Relaxed structures: BaSrHf2O6

Biaxial strain was applied to BaSrHf2O6 in the (100) plane. Positive strain is tensile. The atoms and the rest of the lattice relaxed, so that the only stress is the imposed one.

BaSrHf2O6 (P4/mmm), -2% biaxial strain in the (100) plane, relaxed in PBEsol (VASP):
{"group": "Pmmm", "cell": {"a": 4.043, "b": 4.165, "c": 8.084}, "sites": [["Ba", "1h", 0.5, 0.5, 0.5], ["Hf", "2q", 0, 0, 0.247], ["O", "1a", 0, 0, 0], ["O", "1c", 0, 0, 0.5], ["O", "2r", 0, 0.5, 0.2423], ["O", "2s", 0.5, 0, 0.244], ["Sr", "1f", 0.5, 0.5, 0]]}
